Relaxed structures: HfZr3Se8

Shear strain was applied to HfZr3Se8 between [100] and [010]. The strain is the decrease of the right angle between them, in hundredths of a radian. Indices refer to the conventional cell of the ordered crystal (C2/m). On the hexagonal axes of the simpler crystal in which Zr and Hf aren't told apart, [010] is of the type <11-20>. Only the atoms relaxed in the strained cells.

HfZr3Se8 (C2/m), +1.8% shear strain between [100] and [010], relaxed in PBE (VASP):
{"group": "P-1", "cell": {"a": 5.006, "b": 6.798, "c": 8.232, "alpha": 92.04, "beta": 106.67, "gamma": 90.04}, "sites": [["Hf", "1d", 0.5, 0, 0], ["Se", "2i", 0.0714, 0.8683, 0.1461], ["Se", "2i", 0.1783, 0.3882, 0.3528], ["Se", "2i", 0.3288, 0.1172, 0.6463], ["Se", "2i", 0.4259, 0.6404, 0.8567], ["Zr", "1c", 0, 0.5, 0], ["Zr", "2i", 0.2274, 0.7516, 0.4948]]}

HfZr3Se8 (C2/m), +3.6% shear strain between [100] and [010], relaxed in PBE (VASP):
{"group": "P-1", "cell": {"a": 5.006, "b": 6.798, "c": 8.189, "alpha": 92.04, "beta": 105.72, "gamma": 90.08}, "sites": [["Hf", "1d", 0.5, 0, 0], ["Se", "2i", 0.0711, 0.8696, 0.1467], ["Se", "2i", 0.1757, 0.3925, 0.351], ["Se", "2i", 0.3321, 0.1193, 0.6444], ["Se", "2i", 0.4257, 0.6419, 0.8574], ["Zr", "1c", 0, 0.5, 0], ["Zr", "2i", 0.2151, 0.7534, 0.4928]]}

HfZr3Se8 (C2/m), +5.4% shear strain between [100] and [010], relaxed in PBE (VASP):
{"group": "P-1", "cell": {"a": 5.007, "b": 6.798, "c": 8.147, "alpha": 92.04, "beta": 104.78, "gamma": 90.12}, "sites": [["Hf", "1d", 0.5, 0, 0], ["Se", "2i", 0.0708, 0.8708, 0.1472], ["Se", "2i", 0.1712, 0.3972, 0.3488], ["Se", "2i", 0.3352, 0.1217, 0.6425], ["Se", "2i", 0.4266, 0.6433, 0.8579], ["Zr", "1c", 0, 0.5, 0], ["Zr", "2i", 0.206, 0.7556, 0.4914]]}
